Crystal record: C3Te8 (P-1)

C3Te8 was modelled from C3S8 (P-1) by replacing S by Te.

We optimised the atoms and lattice with plane-wave r2SCAN+D3(BJ) in VASP, keeping the symmetry. For comparison we relaxed it with the hybrid HSE06+D3 (VASP) and rev-vdW-DF2 (VASP).

Computing times, on virtual CPUs of a shared Intel Xeon server
Method | k-points | One run
r2SCAN+D3(BJ) (VASP) | 6×3×3 | not given
r2SCAN+D3(BJ) (GPAW) | 6×3×3 | 26 min on 8 CPUs
rev-vdW-DF2 (VASP) | 6×3×3 | not given
HSE06+D3 (VASP) | 3×2×2 | not given
One run is the wall time to compute the 22-atom cell from scratch, at fixed geometry with those k-points, plus any analysis of its bands, orbitals and charges, which differs between methods. Semilocal runs correct the energies, forces and stresses of HSE06+D3 (VASP) for a coarse k-mesh, and a single run's time leaves them out.

Spin-orbit coupling is left out of the properties listed below, though the crystal holds Te. The formation energy's elemental references include diamond-cubic C. HSE06+D3 (VASP): In tests on layered crystals, this functional mostly had a layer's own lattice within 1%, but put the layers 2 to 3% too far apart. The HSE06+D3 k-mesh is coarse, which can put its gap about 0.1 eV off.

data_C3Te8
_symmetry_space_group_name_H-M 'P-1'
_symmetry_Int_Tables_number 2
_cell_length_a 4.715
_cell_length_b 10.662
_cell_length_c 13.355
_cell_angle_alpha 104.28
_cell_angle_beta 93.2
_cell_angle_gamma 92.12
loop_
_atom_site_label
_atom_site_fract_x
_atom_site_fract_y
_atom_site_fract_z
C1 0.1402 0.4562 0.3077
C2 0.2012 0.308 0.6798
C3 0.2451 0.3722 0.7803
Te1 0.0579 0.5498 0.8346
Te2 0.06 0.6177 0.4209
Te3 0.9321 0.0624 0.3456
Te4 0.1846 0.1513 0.964
Te5 0.6404 0.0836 0.1638
Te6 0.3999 0.1352 0.6062
Te7 0.3852 0.3163 0.3432
Te8 0.4659 0.6881 0.113

Method | Band gap (eV) | Formation energy (eV/atom) | Volume per atom (Å³)
r2SCAN+D3(BJ) | 0.49 | 0.540 | 29.49
HSE06+D3 | 1.12 | n/a | 30.80
rev-vdW-DF2 | 0.18 | 0.575 | 28.57

In r2SCAN+D3(BJ) the gap is indirect; the valence edge is mainly Te p; the conduction edge is mainly Te p and C p.

In r2SCAN+D3(BJ) it is unstable against its elements.